Relaxed structures from a DFT study of interstitial Mo in GaN (P63mc)

They can include metastable forms and reference structures, such as a clean host or a free molecule. Learned potentials proposed many of the starting structures, and made any amorphous part.

A periodic cell (Ga36MoN36, charge +1, atomic moments summing to 0.9 μB), relaxed in r2SCAN:
73
Lattice="9.5516 0 0 4.7758 8.2719 0 0 0 10.3689" pbc="T T T"
Ga 6.37 1.832 0.027
Ga 9.496 1.839 0.024
Ga 7.969 4.539 0.005
Ga 4.778 4.592 0.042
Ga 11.147 4.562 0.017
Ga 12.745 7.338 0.043
Ga 3.147 1.91 0.104
Ga 9.676 7.241 0.134
Ga 6.242 7.36 0.216
N 3.153 1.822 2.014
N 6.347 1.817 1.963
N 9.529 1.811 1.973
N 4.749 4.576 1.987
N 7.934 4.591 1.959
N 11.136 4.569 1.964
N 9.551 7.311 2.035
N 12.719 7.325 1.987
N 6.307 7.328 2.11
Ga 4.761 0.903 2.606
Ga 7.933 0.885 2.598
Ga 3.165 3.667 2.64
Ga 6.338 3.658 2.588
Ga 9.543 3.665 2.572
Ga 7.936 6.412 2.642
Ga 11.156 6.387 2.641
Ga 1.56 0.913 2.661
Ga 4.722 6.391 2.68
N 4.768 0.909 4.55
N 7.936 0.882 4.536
N 6.337 3.656 4.525
N 9.556 3.665 4.51
N 1.574 0.91 4.613
N 3.175 3.663 4.585
N 4.763 6.41 4.618
N 7.957 6.411 4.605
N 11.159 6.398 4.575
Ga 9.494 1.843 5.132
Ga 7.946 4.523 5.111
Ga 3.189 1.828 5.192
Ga 6.369 1.829 5.154
Ga 4.767 4.572 5.227
Ga 11.131 4.569 5.216
Ga 6.35 7.333 5.216
Ga 9.583 7.346 5.154
Ga 12.728 7.334 5.234
N 7.942 4.441 7.041
N 6.396 1.848 7.099
N 9.425 1.873 7.059
N 9.6 7.344 7.107
N 3.183 1.808 7.162
N 4.762 4.572 7.176
N 11.126 4.561 7.171
N 6.348 7.327 7.221
N 12.732 7.33 7.179
Ga 8.043 6.221 7.5
Ga 1.427 1.038 7.593
Ga 4.88 0.948 7.694
Ga 7.931 0.891 7.793
Ga 3.175 3.654 7.823
Ga 6.345 3.654 7.793
Ga 9.536 3.653 7.816
Ga 4.76 6.407 7.839
Ga 11.15 6.402 7.822
Mo 7.813 8.073 9.041
N 8.335 6.168 9.479
N 1.519 1.186 9.568
N 4.802 0.902 9.726
N 7.933 0.897 9.741
N 6.357 3.658 9.741
N 9.552 3.639 9.755
N 3.209 3.69 9.762
N 4.764 6.418 9.79
N 11.218 6.395 9.763

A periodic cell (Ga36MoN36, charge +5, net moment 1 μB), relaxed in HSE06:
73
Lattice="9.5516 0 0 4.7758 8.2719 0 0 0 10.3689" pbc="T T T"
Ga 3.197 1.822 0.035
Ga 6.367 1.823 0.034
Ga 4.782 4.524 0.01
Mo 9.559 0.441 1.023
N 7.952 4.605 1.945
N 11.157 4.601 1.945
N 9.555 7.374 1.94
N 6.252 7.471 1.884
N 12.859 7.463 1.877
N 3.207 1.856 1.975
N 6.352 1.857 1.975
N 4.78 4.593 1.951
N 9.559 1.828 2.073
Ga 4.779 0.932 2.62
Ga 3.202 3.69 2.619
Ga 6.357 3.691 2.619
Ga 7.998 6.43 2.582
Ga 11.107 6.425 2.584
Ga 9.553 3.815 2.658
Ga 4.779 6.34 2.682
Ga 1.859 0.916 2.845
Ga 7.697 0.912 2.844
N 3.2 3.67 4.549
N 6.363 3.671 4.55
N 7.949 6.461 4.501
N 11.166 6.46 4.502
N 4.782 0.931 4.557
N 9.556 3.688 4.574
N 4.782 6.425 4.579
N 1.601 0.923 4.687
N 7.961 0.923 4.686
Ga 7.926 4.616 5.147
Ga 11.188 4.614 5.147
Ga 9.556 1.876 5.23
Ga 4.781 4.573 5.216
Ga 6.372 7.312 5.221
Ga 12.743 7.312 5.221
Ga 9.558 7.368 5.165
Ga 3.237 1.871 5.251
Ga 6.326 1.872 5.252
N 7.912 4.609 7.078
N 11.192 4.606 7.077
N 9.554 7.349 7.11
N 3.198 1.825 7.189
N 6.355 1.827 7.19
N 4.777 4.558 7.16
N 6.368 7.303 7.168
N 12.741 7.303 7.168
N 9.552 1.85 7.301
Ga 9.552 3.873 7.616
Ga 1.669 0.84 7.668
Ga 7.885 0.841 7.67
Ga 7.994 6.411 7.725
Ga 11.115 6.411 7.725
Ga 4.778 0.892 7.808
Ga 3.185 3.668 7.795
Ga 6.368 3.669 7.795
Ga 4.779 6.375 7.761
Ga 9.556 2.004 9.372
N 9.556 3.805 9.604
N 3.172 3.636 9.747
N 6.392 3.637 9.747
N 4.785 6.398 9.749
N 8.044 6.366 9.685
N 11.077 6.368 9.685
N 1.501 0.85 9.849
N 4.783 0.902 9.758
N 8.062 0.85 9.85
Ga 6.488 7.158 10.196
Ga 12.632 7.159 10.197
Ga 7.968 4.55 10.367
Ga 11.147 4.549 10.364
Ga 9.56 7.349 10.365

A periodic cell (Ga36MoN36, charge +4), relaxed in HSE06:
73
Lattice="9.5516 0 0 4.7758 8.2719 0 0 0 10.3689" pbc="T T T"
Ga 3.2 1.815 0.028
Ga 6.363 1.817 0.027
Ga 4.782 4.541 0.011
Mo 9.557 0.512 1.007
N 7.954 4.602 1.947
N 11.154 4.599 1.947
N 6.277 7.438 1.898
N 9.555 7.366 1.941
N 12.835 7.435 1.89
N 3.208 1.853 1.973
N 6.349 1.853 1.972
N 4.779 4.591 1.953
N 9.559 1.842 2.131
Ga 4.779 0.927 2.614
Ga 3.202 3.687 2.614
Ga 6.356 3.688 2.614
Ga 7.981 6.438 2.575
Ga 11.125 6.435 2.577
Ga 9.553 3.807 2.664
Ga 4.78 6.361 2.664
Ga 1.842 0.9 2.819
Ga 7.714 0.898 2.818
N 3.201 3.671 4.548
N 6.363 3.671 4.549
N 7.951 6.457 4.503
N 11.164 6.457 4.504
N 4.783 0.927 4.553
N 9.557 3.69 4.584
N 4.782 6.427 4.575
N 1.606 0.923 4.675
N 7.957 0.922 4.673
Ga 3.233 1.867 5.243
Ga 6.331 1.867 5.244
Ga 9.557 1.867 5.23
Ga 4.781 4.581 5.212
Ga 7.928 4.616 5.151
Ga 11.186 4.615 5.151
Ga 6.372 7.316 5.218
Ga 12.744 7.316 5.219
Ga 9.558 7.363 5.165
N 7.914 4.606 7.083
N 11.19 4.604 7.082
N 9.554 7.346 7.112
N 3.202 1.828 7.179
N 6.352 1.829 7.18
N 4.777 4.568 7.16
N 6.369 7.307 7.162
N 12.739 7.308 7.162
N 9.553 1.847 7.292
Ga 9.552 3.848 7.62
Ga 1.672 0.846 7.695
Ga 7.883 0.847 7.697
Ga 7.988 6.411 7.733
Ga 11.12 6.41 7.732
Ga 4.778 0.893 7.803
Ga 3.188 3.668 7.793
Ga 6.365 3.669 7.794
Ga 4.778 6.388 7.773
Ga 9.558 1.984 9.427
N 9.556 3.797 9.601
N 3.178 3.639 9.746
N 6.386 3.64 9.747
N 8.038 6.361 9.687
N 11.081 6.362 9.688
N 1.563 0.845 9.794
N 8.001 0.846 9.795
N 4.782 0.896 9.752
N 4.784 6.417 9.755
Ga 6.495 7.182 10.238
Ga 12.623 7.183 10.236
Ga 7.967 4.548 10.367
Ga 11.148 4.548 10.364
Ga 9.559 7.342 10.363

A periodic cell (Ga36MoN36, charge +3, net moment 3 μB), relaxed in HSE06:
73
Lattice="9.5516 0 0 4.7758 8.2719 0 0 0 10.3689" pbc="T T T"
Ga 3.198 1.844 0.042
Ga 6.365 1.843 0.041
Ga 4.781 4.572 0.024
Ga 7.969 4.551 0.02
Ga 11.144 4.55 0.018
Ga 9.557 7.358 0.009
Mo 9.553 0.219 0.857
N 6.338 7.408 1.93
N 9.555 7.363 1.947
N 12.774 7.408 1.923
N 3.196 1.848 1.983
N 6.364 1.849 1.982
N 4.779 4.592 1.96
N 7.962 4.598 1.957
N 11.148 4.597 1.956
N 9.56 1.781 2.158
Ga 4.78 0.927 2.614
Ga 3.194 3.682 2.612
Ga 6.364 3.683 2.613
Ga 9.555 3.673 2.604
Ga 7.981 6.435 2.594
Ga 11.128 6.434 2.592
Ga 4.78 6.358 2.669
Ga 1.697 0.989 2.784
Ga 7.864 0.991 2.783
N 7.96 6.447 4.525
N 11.157 6.447 4.523
N 4.784 0.928 4.554
N 3.204 3.676 4.552
N 6.361 3.676 4.553
N 9.558 3.674 4.569
N 4.783 6.434 4.578
N 1.614 0.923 4.686
N 7.952 0.923 4.684
Ga 7.946 4.603 5.14
Ga 11.17 4.602 5.14
Ga 3.229 1.861 5.23
Ga 6.336 1.862 5.231
Ga 9.558 1.857 5.231
Ga 4.782 4.588 5.216
Ga 6.381 7.329 5.208
Ga 12.735 7.329 5.207
Ga 9.558 7.366 5.162
N 7.923 4.601 7.082
N 11.182 4.599 7.081
N 9.553 7.36 7.111
N 3.207 1.842 7.174
N 6.348 1.843 7.175
N 4.777 4.59 7.171
N 6.373 7.314 7.162
N 12.733 7.314 7.161
N 9.553 1.846 7.308
Ga 9.552 3.825 7.631
Ga 1.673 0.86 7.704
Ga 7.882 0.861 7.703
Ga 7.994 6.41 7.713
Ga 11.113 6.41 7.711
Ga 4.778 0.908 7.806
Ga 3.188 3.678 7.792
Ga 6.366 3.678 7.793
Ga 4.778 6.415 7.778
Ga 9.557 1.992 9.505
N 9.555 3.801 9.616
N 3.185 3.67 9.747
N 6.379 3.67 9.748
N 8.068 6.352 9.668
N 11.045 6.352 9.667
N 1.595 0.874 9.759
N 4.782 0.913 9.758
N 7.968 0.87 9.756
N 4.781 6.472 9.783
Ga 6.564 7.185 10.236
Ga 12.55 7.181 10.23

A periodic cell (Ga36MoN36, charge +2, net moment 2 μB), relaxed in HSE06:
73
Lattice="9.5516 0 0 4.7758 8.2719 0 0 0 10.3689" pbc="T T T"
Ga 3.209 1.84 0.032
Ga 6.354 1.839 0.031
Ga 4.781 4.599 0.021
Ga 7.964 4.556 0.018
Ga 11.15 4.555 0.016
Ga 9.556 7.353 0.004
Mo 9.554 0.241 0.827
N 6.368 7.386 1.946
N 9.554 7.358 1.946
N 12.742 7.39 1.936
N 3.199 1.85 1.978
N 6.36 1.851 1.977
N 4.779 4.599 1.959
N 7.966 4.591 1.957
N 11.144 4.591 1.955
N 9.561 1.778 2.2
Ga 4.78 0.923 2.607
Ga 3.195 3.684 2.607
Ga 6.363 3.685 2.608
Ga 9.556 3.66 2.611
Ga 4.779 6.388 2.643
Ga 7.978 6.432 2.595
Ga 11.132 6.433 2.592
Ga 1.695 0.967 2.763
Ga 7.867 0.971 2.76
N 4.784 0.925 4.55
N 3.205 3.678 4.549
N 7.964 6.439 4.531
N 11.153 6.44 4.528
N 6.361 3.679 4.551
N 9.558 3.674 4.573
N 4.782 6.439 4.568
N 1.624 0.917 4.671
N 7.943 0.918 4.668
Ga 7.951 4.598 5.15
Ga 11.166 4.598 5.148
Ga 9.559 1.844 5.219
Ga 3.226 1.859 5.225
Ga 6.34 1.859 5.225
Ga 4.782 4.598 5.21
Ga 6.382 7.33 5.206
Ga 12.734 7.331 5.205
Ga 9.558 7.362 5.165
N 7.93 4.594 7.091
N 11.176 4.592 7.089
N 9.553 7.358 7.113
N 3.21 1.846 7.164
N 6.345 1.847 7.164
N 4.777 4.601 7.168
N 6.375 7.32 7.157
N 12.73 7.32 7.156
N 9.553 1.836 7.257
Ga 9.553 3.774 7.641
Ga 1.659 0.878 7.719
Ga 7.896 0.878 7.719
Ga 7.989 6.409 7.717
Ga 11.117 6.408 7.716
Ga 4.778 0.91 7.801
Ga 3.191 3.679 7.789
Ga 6.363 3.679 7.79
Ga 4.777 6.431 7.789
N 9.556 3.8 9.613
N 1.673 0.862 9.714
N 7.89 0.857 9.713
Ga 9.559 1.994 9.697
N 3.193 3.676 9.746
N 6.371 3.675 9.747
N 8.066 6.345 9.669
N 11.045 6.344 9.668
N 4.782 0.908 9.752
N 4.779 6.494 9.786
Ga 6.584 7.222 10.258
Ga 12.528 7.219 10.25

A periodic cell (Ga36MoN36, charge +1, net moment 1 μB), relaxed in HSE06:
73
Lattice="9.5516 0 0 4.7758 8.2719 0 0 0 10.3689" pbc="T T T"
Ga 3.205 1.847 0.019
Ga 6.361 1.842 0.017
Ga 4.778 4.583 0.016
Ga 7.947 4.587 0.016
Ga 11.162 4.588 0.012
Ga 9.555 7.369 0.013
Mo 4.791 8.269 0.799
N 3.205 1.847 1.965
N 6.359 1.846 1.962
N 9.563 1.864 2.025
N 4.781 4.579 1.962
N 7.964 4.595 1.956
N 11.147 4.594 1.953
N 6.394 7.346 2.041
N 12.713 7.336 2.008
N 9.554 7.351 1.953
Ga 4.781 0.919 2.604
Ga 3.19 3.676 2.604
Ga 6.371 3.675 2.604
Ga 9.557 3.689 2.612
Ga 7.973 6.429 2.611
Ga 11.136 6.426 2.608
Ga 1.665 0.956 2.676
Ga 7.903 0.953 2.664
Ga 4.782 6.362 2.669
N 4.785 0.928 4.549
N 3.197 3.676 4.549
N 6.37 3.675 4.549
N 1.609 0.929 4.606
N 7.96 0.925 4.593
N 9.558 3.681 4.554
N 4.781 6.427 4.598
N 7.969 6.434 4.556
N 11.148 6.434 4.551
Ga 3.205 1.849 5.21
Ga 6.364 1.846 5.208
Ga 9.558 1.846 5.196
Ga 4.782 4.584 5.208
Ga 7.958 4.593 5.168
Ga 11.158 4.593 5.168
Ga 6.379 7.353 5.195
Ga 9.558 7.364 5.167
Ga 12.735 7.352 5.194
N 7.948 4.584 7.111
N 11.157 4.584 7.111
N 9.552 7.365 7.11
N 3.195 1.841 7.155
N 6.363 1.839 7.155
N 9.551 1.84 7.159
N 4.777 4.584 7.154
N 6.373 7.348 7.162
N 12.728 7.347 7.154
Ga 9.552 3.702 7.703
Ga 7.987 6.415 7.698
Ga 11.118 6.416 7.703
Ga 1.604 0.926 7.763
Ga 4.778 0.917 7.785
Ga 7.951 0.92 7.767
Ga 3.186 3.674 7.786
Ga 6.367 3.673 7.785
Ga 4.772 6.42 7.761
N 1.635 0.945 9.728
N 4.782 0.916 9.739
N 7.931 0.928 9.729
N 3.186 3.678 9.74
N 6.373 3.676 9.74
N 9.553 3.801 9.659
N 4.768 6.396 9.721
N 8.072 6.367 9.657
N 11.037 6.37 9.658
Ga 9.561 2.075 10.213
Ga 6.576 7.242 10.183
Ga 12.532 7.235 10.212

A periodic cell (Ga36MoN36, net moment 2 μB), relaxed in HSE06:
73
Lattice="9.5516 0 0 4.7758 8.2719 0 0 0 10.3689" pbc="T T T"
Ga 6.392 1.81 0.011
Ga 9.573 1.855 0.026
Ga 11.149 4.607 0.01
Ga 9.554 7.347 0.026
Ga 12.814 7.331 0.052
N 5.932 7.849 1.406
Mo 6.301 6.03 1.54
N 3.185 1.841 1.942
N 4.787 4.47 1.883
N 7.914 4.528 1.914
N 6.365 1.788 1.956
N 9.501 1.948 1.972
N 11.142 4.608 1.964
N 9.602 7.36 1.987
N 12.682 7.353 2.015
Ga 1.55 0.996 2.542
Ga 4.773 0.918 2.591
Ga 7.969 0.933 2.592
Ga 6.369 3.568 2.645
Ga 3.178 3.671 2.575
Ga 9.527 3.732 2.595
Ga 11.138 6.433 2.626
Ga 4.551 6.506 2.945
Ga 8.133 6.526 2.876
N 1.59 0.9 4.512
N 4.792 0.917 4.543
N 3.182 3.678 4.529
N 9.561 3.692 4.547
N 7.957 0.919 4.55
N 6.374 3.667 4.576
N 11.152 6.437 4.578
N 4.701 6.438 4.81
N 8.043 6.432 4.767
Ga 3.195 1.833 5.138
Ga 9.546 1.845 5.148
Ga 6.374 1.828 5.207
Ga 4.768 4.547 5.224
Ga 7.977 4.563 5.229
Ga 11.149 4.601 5.199
Ga 6.381 7.348 5.203
Ga 9.62 7.387 5.277
Ga 12.668 7.401 5.296
N 3.221 1.848 7.076
N 6.38 1.812 7.146
N 9.526 1.857 7.088
N 4.78 4.551 7.148
N 11.148 4.606 7.146
N 7.963 4.571 7.157
N 6.374 7.371 7.164
N 9.596 7.37 7.193
N 12.706 7.372 7.206
Ga 1.597 0.998 7.646
Ga 4.753 6.405 7.704
Ga 7.998 6.424 7.721
Ga 4.782 0.928 7.803
Ga 7.975 0.926 7.821
Ga 6.377 3.643 7.763
Ga 3.173 3.663 7.765
Ga 9.564 3.672 7.78
Ga 11.153 6.431 7.856
N 1.612 1.109 9.547
N 4.774 6.393 9.634
N 6.389 3.613 9.686
N 3.169 3.679 9.704
N 9.569 3.692 9.719
N 8.003 6.452 9.66
N 4.784 0.918 9.751
N 7.998 0.903 9.768
N 11.173 6.449 9.792
Ga 6.366 7.536 9.927
Ga 4.781 4.526 10.273
Ga 7.966 4.575 10.304
Ga 3.197 1.857 10.356

A periodic cell (Ga36MoN36), relaxed in HSE06:
73
Lattice="9.5516 0 0 4.7758 8.2719 0 0 0 10.3689" pbc="T T T"
Ga 3.195 1.842 0.04
Ga 6.366 1.84 0.039
Ga 4.778 4.588 0.038
Ga 7.957 4.592 0.014
Ga 11.152 4.592 0.013
Ga 9.555 7.359 0.01
Mo 9.546 0.001 0.944
N 9.579 2.038 1.887
N 12.576 7.244 1.883
N 6.539 7.261 1.897
N 3.202 1.843 1.981
N 6.37 1.839 1.98
N 4.782 4.585 1.979
N 7.968 4.598 1.96
N 11.144 4.598 1.955
N 9.555 7.347 1.954
Ga 1.6 0.924 2.614
Ga 4.784 0.913 2.6
Ga 7.971 0.913 2.61
Ga 3.184 3.679 2.599
Ga 6.377 3.677 2.602
Ga 9.557 3.727 2.625
Ga 4.779 6.434 2.61
Ga 8.007 6.41 2.624
Ga 11.105 6.409 2.619
N 1.601 0.923 4.561
N 4.784 0.925 4.554
N 7.966 0.922 4.558
N 3.195 3.677 4.553
N 6.372 3.676 4.554
N 9.558 3.686 4.57
N 4.783 6.434 4.558
N 7.972 6.433 4.569
N 11.145 6.433 4.565
Ga 3.194 1.842 5.195
Ga 6.373 1.841 5.194
Ga 9.559 1.838 5.186
Ga 4.782 4.595 5.194
Ga 7.956 4.592 5.177
Ga 11.161 4.592 5.175
Ga 6.372 7.356 5.185
Ga 9.558 7.367 5.176
Ga 12.744 7.356 5.183
N 7.943 4.583 7.112
N 11.16 4.582 7.109
N 9.55 7.369 7.11
N 3.183 1.834 7.155
N 6.371 1.834 7.154
N 9.553 1.833 7.155
N 4.777 4.596 7.155
N 6.365 7.352 7.154
N 12.737 7.35 7.152
Ga 9.552 3.701 7.703
Ga 7.982 6.418 7.704
Ga 11.119 6.417 7.701
Ga 1.595 0.917 7.805
Ga 4.777 0.92 7.791
Ga 7.958 0.917 7.802
Ga 3.187 3.672 7.791
Ga 6.365 3.672 7.792
Ga 4.776 6.429 7.802
N 9.552 3.807 9.631
N 8.072 6.368 9.634
N 11.033 6.367 9.629
N 4.781 0.918 9.744
N 3.186 3.676 9.744
N 6.371 3.675 9.746
N 1.612 0.928 9.781
N 7.945 0.929 9.774
N 4.778 6.412 9.773
Ga 9.562 2.094 10.27
Ga 6.591 7.229 10.275
Ga 12.519 7.225 10.259

A periodic cell (Ga36MoN36, charge +6), relaxed in HSE06:
73
Lattice="9.5516 0 0 4.7758 8.2719 0 0 0 10.3689" pbc="T T T"
Ga 7.97 4.582 0.011
Ga 11.164 4.576 0.03
Ga 9.562 7.351 0.028
Ga 7.875 1.023 1.738
Ga 4.856 6.278 1.81
N 3.276 1.869 1.904
N 6.283 1.888 1.854
N 4.795 4.467 1.862
N 9.589 1.778 2.002
N 7.973 4.574 1.96
N 11.168 4.598 1.977
N 9.593 7.339 1.975
N 6.382 7.37 1.975
N 12.884 7.42 2.155
Ga 1.757 0.978 2.365
Ga 4.81 0.893 2.575
Ga 3.193 3.683 2.576
Ga 6.398 3.667 2.583
Ga 9.563 3.682 2.598
Ga 8.001 6.401 2.592
Ga 11.152 6.414 2.635
Mo 14.083 8.152 3.746
N 1.414 0.805 4.436
N 4.782 0.887 4.524
N 3.173 3.674 4.524
N 6.372 3.665 4.53
N 9.544 3.673 4.539
N 7.964 6.406 4.535
N 8.022 0.773 4.618
N 11.11 6.397 4.574
N 4.684 6.561 4.6
Ga 3.262 1.869 5.171
Ga 6.292 1.864 5.207
Ga 4.773 4.506 5.196
Ga 7.961 4.582 5.2
Ga 11.128 4.568 5.202
Ga 9.533 7.329 5.202
Ga 9.629 2.018 5.374
Ga 6.559 7.305 5.355
Ga 12.482 7.176 5.536
N 3.165 1.811 7.075
N 6.375 1.812 7.128
N 4.77 4.596 7.117
N 7.974 4.584 7.127
N 11.134 4.581 7.133
N 9.551 7.325 7.131
N 9.55 1.826 7.23
N 6.373 7.332 7.215
N 12.729 7.333 7.362
Ga 4.758 0.88 7.738
Ga 3.16 3.657 7.739
Ga 6.39 3.677 7.722
Ga 1.622 0.915 7.797
Ga 7.94 0.953 7.834
Ga 9.55 3.709 7.822
Ga 4.814 6.377 7.832
Ga 8.001 6.39 7.814
Ga 11.06 6.368 7.855
N 6.405 3.686 9.65
N 1.634 0.919 9.731
N 4.761 0.882 9.671
N 3.165 3.657 9.674
N 8.002 6.41 9.749
N 9.57 3.691 9.757
N 11.134 6.407 9.783
N 7.965 0.94 9.891
N 4.818 6.4 9.869
Ga 12.72 7.312 10.127
Ga 6.24 1.902 10.244
Ga 3.231 1.848 10.31
Ga 9.657 1.885 10.289
Ga 4.781 4.446 10.251
Ga 6.477 7.379 10.291

A periodic cell (Ga36MoN36, charge +4, net moment 2 μB), relaxed in HSE06:
73
Lattice="9.5516 0 0 4.7758 8.2719 0 0 0 10.3689" pbc="T T T"
Ga 3.179 1.823 0.047
Ga 6.346 1.843 0.03
Ga 4.767 4.548 0.016
Ga 11.14 4.549 0.007
Ga 7.964 4.551 0.011
Ga 9.556 7.353 0.003
Mo 9.542 0.341 0.942
N 6.333 7.431 1.936
N 9.57 7.367 1.944
N 12.849 7.438 1.866
N 3.21 1.849 1.983
N 6.366 1.856 1.975
N 4.781 4.593 1.954
N 7.961 4.603 1.952
N 11.154 4.591 1.95
N 9.623 1.785 2.137
Ga 4.787 0.927 2.618
Ga 3.203 3.683 2.617
Ga 6.364 3.691 2.614
Ga 9.551 3.727 2.626
Ga 7.998 6.438 2.597
Ga 11.128 6.424 2.578
Ga 4.81 6.35 2.674
Ga 1.775 0.963 2.829
Ga 7.798 0.969 2.803
N 6.365 3.676 4.549
N 7.967 6.451 4.522
N 11.172 6.455 4.503
N 4.787 0.929 4.556
N 3.206 3.67 4.552
N 9.56 3.678 4.57
N 4.79 6.43 4.577
N 1.618 0.921 4.706
N 7.966 0.926 4.673
Ga 7.941 4.609 5.145
Ga 11.182 4.608 5.137
Ga 3.237 1.863 5.248
Ga 6.333 1.869 5.233
Ga 9.568 1.867 5.235
Ga 4.783 4.581 5.215
Ga 6.387 7.319 5.218
Ga 12.748 7.321 5.209
Ga 9.566 7.366 5.164
N 7.914 4.607 7.082
N 11.186 4.603 7.074
N 9.552 7.354 7.112
N 3.194 1.831 7.191
N 6.341 1.839 7.173
N 4.772 4.576 7.166
N 6.37 7.307 7.167
N 12.736 7.31 7.161
N 9.545 1.849 7.31
Ga 9.55 3.855 7.622
Ga 1.662 0.845 7.695
Ga 7.867 0.853 7.681
Ga 7.989 6.413 7.726
Ga 11.111 6.409 7.713
Ga 4.771 0.9 7.807
Ga 3.183 3.671 7.793
Ga 6.363 3.676 7.792
Ga 4.781 6.396 7.769
Ga 9.518 2 9.418
N 9.549 3.804 9.609
N 3.167 3.643 9.747
N 6.374 3.664 9.746
N 8.048 6.362 9.682
N 11.059 6.358 9.673
N 1.5 0.84 9.819
N 4.763 0.907 9.759
N 7.968 0.88 9.777
N 4.777 6.44 9.767
Ga 12.59 7.194 10.168
Ga 6.518 7.148 10.269

A periodic cell (Ga36MoN36), relaxed in HSE06:
73
Lattice="9.5516 0 0 4.7758 8.2719 0 0 0 10.3689" pbc="T T T"
Ga 6.375 1.842 0.022
Ga 9.559 1.856 0.009
Ga 11.145 4.609 0.01
Ga 12.768 7.349 0.028
Ga 9.541 7.355 0.022
N 6.192 7.832 1.516
Mo 6.348 6.053 1.603
N 3.204 1.865 1.947
N 4.804 4.44 1.9
N 7.911 4.482 1.914
N 6.368 1.781 1.961
N 9.507 1.916 1.958
N 11.14 4.601 1.964
N 9.621 7.367 1.979
N 12.672 7.359 1.987
Ga 4.777 0.921 2.594
Ga 7.964 0.923 2.595
Ga 1.573 1.068 2.566
Ga 3.189 3.677 2.583
Ga 9.526 3.709 2.591
Ga 11.141 6.433 2.617
Ga 6.371 3.554 2.666
Ga 4.521 6.444 2.875
Ga 8.175 6.498 2.856
N 1.591 0.904 4.513
N 4.789 0.922 4.549
N 3.179 3.674 4.537
N 9.559 3.683 4.543
N 7.953 0.921 4.551
N 6.371 3.663 4.591
N 11.148 6.435 4.567
N 4.69 6.428 4.763
N 8.051 6.431 4.754
Ga 3.193 1.832 5.155
Ga 6.371 1.83 5.218
Ga 9.545 1.839 5.157
Ga 4.765 4.553 5.225
Ga 7.974 4.563 5.224
Ga 11.146 4.601 5.194
Ga 6.371 7.333 5.161
Ga 9.62 7.391 5.27
Ga 12.672 7.394 5.276
N 3.206 1.847 7.094
N 9.526 1.852 7.097
N 11.142 4.608 7.142
N 6.364 7.364 7.135
N 6.369 1.83 7.159
N 4.77 4.561 7.152
N 7.96 4.568 7.152
N 9.592 7.381 7.183
N 12.692 7.382 7.188
Ga 1.589 0.975 7.666
Ga 4.739 6.421 7.696
Ga 7.994 6.427 7.694
Ga 4.776 0.933 7.808
Ga 7.961 0.933 7.815
Ga 3.167 3.668 7.768
Ga 6.368 3.664 7.778
Ga 9.561 3.673 7.772
Ga 11.143 6.435 7.842
N 1.596 1.057 9.582
N 4.727 6.426 9.623
N 8.019 6.441 9.626
N 3.163 3.678 9.71
N 6.376 3.666 9.714
N 9.572 3.686 9.714
N 4.777 0.93 9.755
N 7.973 0.925 9.761
N 11.151 6.447 9.778
Ga 6.372 7.474 9.956
Ga 4.75 4.571 10.288
Ga 7.991 4.589 10.3
Ga 3.185 1.851 10.363

A periodic cell (Ga36MoN36, charge +5, net moment 1 μB), relaxed in DD-RSH-CAM:
73
Lattice="9.5516 0 0 4.7758 8.2719 0 0 0 10.3689" pbc="T T T"
Ga 3.195 1.823 0.036
Ga 6.368 1.824 0.035
Ga 4.782 4.525 0.009
Mo 9.559 0.443 1.023
N 7.952 4.604 1.945
N 11.157 4.6 1.944
N 9.554 7.374 1.94
N 6.248 7.474 1.881
N 12.863 7.466 1.873
N 3.206 1.855 1.978
N 6.353 1.856 1.977
N 4.779 4.592 1.951
N 9.559 1.821 2.072
Ga 4.779 0.933 2.619
Ga 3.203 3.689 2.618
Ga 6.356 3.69 2.618
Ga 7.998 6.429 2.58
Ga 11.107 6.425 2.582
Ga 9.553 3.815 2.657
Ga 4.779 6.341 2.68
Ga 1.859 0.915 2.848
Ga 7.697 0.911 2.847
N 3.201 3.67 4.549
N 7.949 6.461 4.501
N 11.167 6.46 4.501
N 4.783 0.931 4.557
N 6.363 3.67 4.55
N 9.556 3.687 4.575
N 4.783 6.425 4.58
N 1.602 0.923 4.692
N 7.961 0.923 4.691
Ga 7.926 4.615 5.145
Ga 11.188 4.614 5.145
Ga 9.556 1.875 5.233
Ga 4.781 4.573 5.215
Ga 6.372 7.312 5.222
Ga 12.744 7.311 5.223
Ga 9.558 7.368 5.163
Ga 3.237 1.871 5.252
Ga 6.326 1.872 5.253
N 7.912 4.609 7.076
N 11.192 4.607 7.076
N 9.554 7.349 7.11
N 3.198 1.825 7.19
N 6.355 1.827 7.192
N 4.777 4.557 7.16
N 6.368 7.301 7.169
N 12.741 7.302 7.17
N 9.552 1.85 7.308
Ga 9.552 3.874 7.615
Ga 1.669 0.839 7.668
Ga 7.886 0.84 7.67
Ga 7.994 6.411 7.725
Ga 11.115 6.41 7.725
Ga 4.778 0.893 7.808
Ga 3.185 3.668 7.793
Ga 6.369 3.669 7.794
Ga 4.779 6.374 7.76
Ga 9.556 2.005 9.369
N 9.556 3.806 9.601
N 3.172 3.636 9.747
N 6.393 3.638 9.748
N 4.785 6.399 9.749
N 8.044 6.367 9.685
N 11.077 6.369 9.685
N 4.783 0.903 9.76
N 1.496 0.852 9.851
N 8.068 0.851 9.851
Ga 6.487 7.161 10.193
Ga 12.633 7.161 10.194
Ga 7.969 4.551 10.364
Ga 11.146 4.55 10.362
Ga 9.56 7.349 10.364
